Computed properties of In5AsSb4 (Cm)

The starting structure is that of InSb (F-43m), with 1/5 of the Sb replaced by As in one ordered arrangement.

Our DFT code relaxed the cell in r2SCAN, with our DFT code's soft PAW datasets, plane waves to 500 eV, Gaussian smearing of 0.02 eV. That geometry also served for the hybrid HSE06 (our DFT code) and the hybrid HISS+SOC (our DFT code). A copy was also relaxed with PBEsol (our DFT code).

Computing times, on virtual CPUs of a shared AMD EPYC server
Method | k-points | One run
r2SCAN (our DFT code) | 5×5×5 | 3 min on 1 CPU
r2SCAN (VASP) | 5×5×5 | not given
PBEsol (our DFT code) | 5×5×5 | 1.8 min on 1 CPU
r2SCAN+D3(BJ)-ATM (our DFT code) | 5×5×5 | 1.7 min on 1 CPU
HSE06 (our DFT code) | 3×3×3 | 76 s on 2 CPUs
HISS+SOC (our DFT code) | 3×3×3 | 4.2 min on 8 CPUs
One run is the wall time to compute the 10-atom cell from scratch, at fixed geometry with those k-points, plus any analysis of its bands, orbitals and charges, which differs between methods.

The hardness isn't simulated, but is estimated as 0.151 times the shear modulus, by Teter's empirical rule. In tests on known covalent crystals, that was typically within 20% of the measured hardness, and at times 50% off. It leaves out the hardening of real samples by alloying, dopants and other defects. HISS is a doubly range-separated hybrid on PBE, with exact exchange only at middle range.

Monoclinic, Cm (No. 8), with a = 15.162 Å, b = 4.585 Å, c = 11.196 Å, β = 119.7°
As 2a (0.7984, 0, 0.9485)
In 2a (0.9893, 0, 0.9985), 2a (0.4026, 0, 0.5979), 2a (0.7975, 0, 0.1856), 2a (0.2081, 0, 0.8149), 2a (0.6026, 0, 0.4031)
Sb 2a (0.2036, 0, 0.5582), 2a (0.5972, 0, 0.1470), 2a (0.0027, 0, 0.7542), 2a (0.3980, 0, 0.3420)

At 0 K, PBEsol finds no imaginary vibration at the zone centre.

Property | Method and value
Band gap (eV) | r2SCAN gives 0.00, HSE06 gives 0.21, PBEsol gives 0.00, HISS+SOC gives 0.23
Formation energy (eV/atom) | r2SCAN gives −0.261, PBEsol gives −0.087
Volume per atom (Å³) | r2SCAN gives 33.81, PBEsol gives 33.27
Bulk modulus (GPa) | PBEsol gives 45
Vickers hardness estimate (GPa) | PBEsol gives 3.2
Shear modulus (GPa) | PBEsol gives 21
Debye temperature from elasticity (K) | PBEsol gives 201

It has no band gap in r2SCAN.